Relaxed structures: MgGeO3

Films of MgGeO3 with (001) faces were cut to different thicknesses. Each has the bulk's composition, and bare surfaces. Indices refer to the conventional cell of the ordered crystal (C2/m). The in-plane lattice was held at the bulk's, and all atoms relaxed.

The (001) surface of MgGeO3 (C2/m), 5.7 Å film, relaxed in PBE:
10
Lattice="6.6189 0 0 -0.7104 2.9832 0 0 0 17.8481" pbc="T T F"
O 4.112 2.555 6.639
O 0.355 1.661 6.95
Ge 5.626 2.916 7.354
Mg 2.457 2.161 7.57
O 2.643 0.63 8.721
O 5.552 2.898 9.127
Mg 5.739 1.367 10.278
Ge 2.57 0.612 10.495
O 1.221 1.867 10.898
O 4.083 0.972 11.209

The (001) surface of MgGeO3 (C2/m), 11.5 Å film, relaxed in PBE:
20
Lattice="6.6189 0 0 -0.7104 2.9832 0 0 0 23.5739" pbc="T T F"
O 4.232 2.584 6.585
O 0.392 1.67 7.168
Mg 2.532 2.179 7.398
Ge 5.621 2.915 7.537
O 2.913 0.694 8.553
O 5.384 2.858 9.295
Ge 2.501 0.596 10.231
O 1.212 1.865 10.458
Mg 5.736 1.366 10.613
O 3.784 0.901 11.394
O 5.555 2.899 12.179
Mg 3.603 2.434 12.96
O 1.508 1.935 13.115
Ge 0.929 0.221 13.343
O 3.955 0.942 14.279
O 0.517 0.123 15.021
Ge 3.718 0.885 16.037
Mg 0.188 1.621 16.176
O 2.328 2.131 16.405
O 5.107 1.216 16.989

The (001) surface of MgGeO3 (C2/m), 17.2 Å film, relaxed in PBE:
30
Lattice="6.6189 0 0 -0.7104 2.9832 0 0 0 29.2997" pbc="T T F"
O 4.225 2.582 6.602
O 0.384 1.668 7.167
Mg 2.518 2.176 7.393
Ge 5.619 2.914 7.548
O 2.88 0.686 8.547
O 5.404 2.863 9.309
Ge 2.483 0.591 10.226
O 1.218 1.866 10.498
Mg 5.766 1.373 10.64
O 3.785 0.901 11.366
O 5.569 2.903 12.188
Mg 3.602 2.434 12.852
O 1.461 1.924 13.22
Ge 0.847 0.202 13.471
O 4.157 0.99 14.15
O 0.417 0.099 15.149
Ge 3.727 0.888 15.829
O 2.402 2.148 16.079
Mg 0.261 1.638 16.448
O 4.913 1.17 17.111
O 0.789 0.188 17.934
Mg 4.716 2.699 18.66
O 2.645 2.206 18.802
Ge 2.09 0.498 19.073
O 5.078 1.209 19.991
O 1.693 0.403 20.752
Ge 4.864 1.158 21.751
Mg 1.345 1.897 21.906
O 3.479 2.405 22.133
O 6.257 1.49 22.697

The (001) surface of MgGeO3 (C2/m), 22.9 Å film, relaxed in PBE:
40
Lattice="6.6189 0 0 -0.7104 2.9832 0 0 0 35.0255" pbc="T T F"
O 4.227 2.583 6.604
O 0.385 1.668 7.168
Mg 2.519 2.176 7.392
Ge 5.62 2.915 7.551
O 2.88 0.686 8.545
O 5.407 2.864 9.312
Ge 2.484 0.591 10.224
O 1.22 1.867 10.498
Mg 5.769 1.374 10.644
O 3.786 0.902 11.362
O 5.569 2.903 12.195
Mg 3.599 2.433 12.844
O 1.461 1.924 13.222
Ge 0.847 0.202 13.479
O 4.143 0.987 14.143
O 0.433 0.103 15.161
Ge 3.717 0.885 15.819
O 2.41 2.15 16.103
Mg 0.299 1.648 16.47
O 4.914 1.17 17.086
O 0.803 0.191 17.94
Mg 4.707 2.697 18.555
O 2.597 2.195 18.923
Ge 2 0.476 19.206
O 5.284 1.258 19.865
O 1.574 0.375 20.883
Ge 4.87 1.16 21.547
O 3.546 2.421 21.803
Mg 1.408 1.912 22.181
O 6.056 1.442 22.83
O 1.931 0.46 23.664
Mg 5.857 2.971 24.381
O 3.787 2.478 24.527
Ge 3.233 0.77 24.801
O 6.219 1.481 25.714
O 2.837 0.676 26.48
Ge 6.005 1.43 27.475
Mg 2.488 2.169 27.634
O 4.621 2.677 27.857
O 0.779 1.762 28.422
